Crystal record: Hg4TeSe2S (P-42m)

This crystal was derived from CdSe (F-43m) by replacing 25% of the Se by S in an ordered pattern, then replacing 33.3% of the Se by Te in an ordered pattern, then replacing Cd by Hg.

How was it computed?
The geometry is from PBEsol (VASP, 450 eV cutoff) under symmetry constraints. Values from the machine-learned potential PET-OMat-S+D3(BJ) and r2SCAN (VASP) follow a separate relaxation.

Computing times, on virtual CPUs of a shared server
Method | k-points | One run
PBEsol (VASP) | 4×4×4 | 62 s on 1 CPU
r2SCAN (VASP) | 4×4×4 | 3.6 min on 1 CPU
PET-OMat-S+D3(BJ) | n/a | under 1 s on 1 CPU
One run is the wall time to compute the 8-atom cell from scratch, at fixed geometry with those k-points, plus any analysis of its bands, orbitals and charges, which differs between methods.

The formation energy's elemental references include the S8 molecule.

Where are the atoms?
{"space_group": "P-42m (No. 111)", "abc_angstrom": [6.184, 6.184, 6.16], "angles": [90, 90, 90], "sites": [["S", "1d", 0.5, 0.5, 0], ["Te", "1a", 0, 0, 0], ["Se", "2f", 0, 0.5, 0.5], ["Hg", "4n", 0.2637, 0.2637, 0.2511]]}

What does the calculation predict?
Formation energy (eV/atom): PBEsol gives −0.165, PET-OMat-S+D3(BJ) gives −0.135
Volume per atom (Å³): PBEsol gives 29.45, PET-OMat-S+D3(BJ) gives 29.97, r2SCAN gives 30.19
Bulk modulus (GPa): PBEsol gives 50
Shear modulus (GPa): PBEsol gives 13
Debye temperature from elasticity (K): PBEsol gives 140

It has no band gap in PBEsol. Local-orbital PW91 in the program SIESTA disagrees on the formation energy, giving −0.296 eV/atom.

What is known of its stability?
At 0 K, PBEsol finds no imaginary vibration at the zone centre, though r2SCAN finds a vibration that is very soft or unstable.